Relaxed structures: AlW4

In AlW4, a fraction x of the Al atoms was replaced by Nb. Every composition used one cell of 15 atoms with 3 of these sites, and the atoms and the lattice relaxed.

AlW4 (I4/m), relaxed in r2SCAN+SOC:
{"group": "I4/m", "cell": {"a": 7.013, "c": 3.182}, "sites": [["Al", "2a", 0, 0, 0], ["W", "8h", 0.108, 0.6942, 0.5]]}

AlW4 (I4/m), relaxed in HSE06:
{"group": "I4/m", "cell": {"a": 6.998, "c": 3.178}, "sites": [["Al", "2a", 0, 0, 0], ["W", "8h", 0.1089, 0.6937, 0.5]]}

NbAl2W12 (I4/m), relaxed in PBEsol:
{"group": "I4/m", "cell": {"a": 7.04, "c": 9.483}, "sites": [["Al", "4e", 0, 0, 0.327], ["Nb", "2a", 0, 0, 0], ["W", "8h", 0.1019, 0.6987, 0.5], ["W", "16i", 0.1075, 0.6938, 0.1661]]}

NbAl2W12 (I4/m), relaxed in r2SCAN+SOC:
{"group": "I4/m", "cell": {"a": 7.07, "c": 9.537}, "sites": [["Al", "4e", 0, 0, 0.3263], ["Nb", "2a", 0, 0, 0], ["W", "8h", 0.1013, 0.699, 0.5], ["W", "16i", 0.1075, 0.6936, 0.1661]]}

NbAl2W12 (I4/m), relaxed in HISS:
{"group": "I4/m", "cell": {"a": 7.034, "c": 9.507}, "sites": [["Al", "4e", 0, 0, 0.3255], ["Nb", "2a", 0, 0, 0], ["W", "8h", 0.101, 0.6987, 0.5], ["W", "16i", 0.1087, 0.693, 0.1661]]}

NbAl2W12 (I4/m), relaxed in HSE06:
{"group": "I4/m", "cell": {"a": 7.052, "c": 9.525}, "sites": [["Al", "4e", 0, 0, 0.3258], ["Nb", "2a", 0, 0, 0], ["W", "8h", 0.1012, 0.6987, 0.5], ["W", "16i", 0.1085, 0.6931, 0.166]]}

Nb2AlW12 (I4/m), relaxed in PBEsol:
{"group": "I4/m", "cell": {"a": 7.085, "c": 9.447}, "sites": [["Al", "2a", 0, 0, 0], ["Nb", "4e", 0, 0, 0.3299], ["W", "8h", 0.1049, 0.6975, 0.5], ["W", "16i", 0.1024, 0.6961, 0.1663]]}

Nb2AlW12 (I4/m), relaxed in r2SCAN+SOC:
{"group": "I4/m", "cell": {"a": 7.123, "c": 9.502}, "sites": [["Al", "2a", 0, 0, 0], ["Nb", "4e", 0, 0, 0.3299], ["W", "8h", 0.105, 0.6971, 0.5], ["W", "16i", 0.1022, 0.6959, 0.1662]]}

Nb2AlW12 (I4/m), relaxed in HSE06:
{"group": "I4/m", "cell": {"a": 7.104, "c": 9.484}, "sites": [["Al", "2a", 0, 0, 0], ["Nb", "4e", 0, 0, 0.3296], ["W", "8h", 0.1059, 0.6967, 0.5], ["W", "16i", 0.1026, 0.6957, 0.1662]]}

NbW4 (I4/m), relaxed in r2SCAN+SOC:
{"group": "I4/m", "cell": {"a": 7.145, "c": 3.187}, "sites": [["Nb", "2a", 0, 0, 0], ["W", "8h", 0.1004, 0.6973, 0.5]]}
